Crystal record: Sc3AuO6 (P-1)

The starting structure is a calculated one, made by putting other elements into a structure from the Materials Project or the Crystallography Open Database and relaxing it with the learned potential PET-OMat.

We optimised the atoms and lattice with plane-wave HSE06 in our DFT code, keeping the symmetry. For comparison we relaxed it with r2SCAN (our DFT code) and the machine-learned potential MACE-MPA-0.

Computing times, on virtual CPUs of a shared AMD EPYC server
Method | k-points | One run
HSE06 (our DFT code) | 8×5×4 | 1.9 min on 2 CPUs
HSE06 (VASP) | 5×3×3 | not given
r2SCAN (our DFT code) | 8×5×4 | 61 s on 1 CPU
MS-B86bl (VASP) | 8×5×4 | not given
r2SCAN+D3(BJ) (our DFT code) | 8×5×4 | 55 s on 1 CPU
N12-SX (VASP) | 4×3×2 | not given
MACE-MPA-0 | n/a | under 1 s on 1 CPU
One run is the wall time to compute the 10-atom cell from scratch, at fixed geometry with those k-points, plus any analysis of its bands, orbitals and charges, which differs between methods. Semilocal runs correct the energies, forces and stresses of HSE06 (VASP) for a coarse k-mesh, and a single run's time leaves them out.

data_Sc3AuO6
_symmetry_space_group_name_H-M 'P-1'
_symmetry_Int_Tables_number 2
_cell_length_a 3.268
_cell_length_b 5.267
_cell_length_c 6.781
_cell_angle_alpha 88.45
_cell_angle_beta 78.04
_cell_angle_gamma 88.96
loop_
_atom_site_label
_atom_site_fract_x
_atom_site_fract_y
_atom_site_fract_z
O1 0.1181 0.1974 0.225
O2 0.1703 0.6689 0.1045
O3 0.4721 0.2556 0.5405
Sc1 0 0 0.5
Sc2 0.6118 0.4713 0.2424
Au1 0 0 0

Au has 4 O at 1.98 Å.

Property | HSE06 | r2SCAN | MACE-MPA-0
Band gap (eV) | 3.57 | 2.21 | n/a
Formation energy (eV/atom) | −2.783 | −2.927 | −2.785
Volume per atom (Å³) | 11.41 | 11.46 | 11.88
Bulk modulus (GPa) | n/a | n/a | 136
Harmonic-mean electron mass (m_e) | n/a | 1.722 | n/a
Harmonic-mean hole mass (m_e) | n/a | 1.76 | n/a

In HSE06 the gap is indirect. PBEsol in our DFT code disagrees on the bulk modulus, giving 177 GPa.

At 0 K, PBEsol in our DFT code finds no imaginary vibration at the zone centre.